Trigonal Ga4Al3N3As4 from first principles

This crystal was derived from Ga4Al3P3As4 (R3m; itself made from GaAs by substitution) by replacing P by N.

PBE: plane-wave DFT (VASP), gave the structure
PET-MAD-S 1.6: machine-learned potential, relaxed for itself

Computing times, on virtual CPUs of a shared server
Method | k-points | One run
PBE (VASP) | 9×9×9 | 4.5 min on 8 CPUs
r2SCAN (VASP) | 9×9×9 | 21 min on 16 CPUs
PET-MAD-S 1.6 | n/a | under 1 s on 1 CPU
One run is the wall time to compute the 14-atom cell from scratch, at fixed geometry with those k-points, plus any analysis of its bands, orbitals and charges, which differs between methods.

The density of states is a broadened average over interpolated bands, and can be 20% or more from the value at the Fermi level itself.

Property | Method and value
Formation energy (eV/atom) | PBE gives −0.229, PET-MAD-S 1.6 gives −0.352
Volume per atom (Å³) | PBE gives 17.97, PET-MAD-S 1.6 gives 17.36
Bulk modulus (GPa) | PET-MAD-S 1.6 gives 94
Density of states within 0.4 eV of E_F (states/eV per atom) | PBE gives 0.12

It has no band gap in PBE.

At 0 K, PET-MAD-S 1.6 finds no imaginary vibration in a supercell of 56 atoms.

The crystal is trigonal (R3m). Its primitive cell in extended XYZ format, in Å:
14
Lattice="-3.6862 0 0 1.8431 -3.1923 0 1.8431 1.0641 21.3817" pbc="T T T"
Al 0 0 17.862
Al -1.843 -1.064 5.868
Al 0 -2.128 3.501
N 0 0 15.978
N 0 -2.128 9.93
N -1.843 -1.064 3.964
Ga 0 -2.128 21.362
Ga 1.843 -1.064 15.43
Ga 0 -2.128 11.891
Ga 0 0 9.392
As 0 -2.128 18.934
As 1.843 -1.064 12.958
As 0 0 6.919
As 0 -2.128 1.028